Relaxed structures: Si3N4

In Si3N4, one N atom in 16 (site 2 of 2) was replaced by C, O or S. All runs used one cell of 28 atoms, in which the atoms and the lattice relaxed.

O substituting for N (site 2 of 2) in Si3N4 (P63/m), 1 in 16, spin-polarized, relaxed in PBE (VASP) (doubtful):
{"group": "P-6", "cell": {"a": 7.673, "c": 5.897}, "sites": [["N", "1b", 0, 0, 0.5], ["N", "2h", "1/3", "2/3", 0.2486], ["N", "3j", 0.3683, 0.0031, 0], ["N", "3k", 0.3689, 0.0025, 0.5], ["N", "6l", 0.335, 0.3009, 0.2507], ["O", "1a", 0, 0, 0], ["Si", "3j", 0.2725, 0.1652, 0], ["Si", "3k", 0.2612, 0.1559, 0.5], ["Si", "6l", 0.0736, 0.5099, 0.2499]]}

S substituting for N (site 2 of 2) in Si3N4 (P63/m), 1 in 16, relaxed in PBE (VASP):
{"group": "P-6", "cell": {"a": 7.773, "c": 5.964}, "sites": [["N", "1b", 0, 0, 0.5], ["N", "2h", "1/3", "2/3", 0.2511], ["N", "3j", 0.3783, 0.0021, 0], ["N", "3k", 0.0086, 0.363, 0.5], ["N", "6l", 0.3541, 0.3065, 0.2587], ["S", "1a", 0, 0, 0], ["Si", "3j", 0.3161, 0.1879, 0], ["Si", "3k", 0.2608, 0.156, 0.5], ["Si", "6l", 0.0752, 0.5087, 0.2552]]}
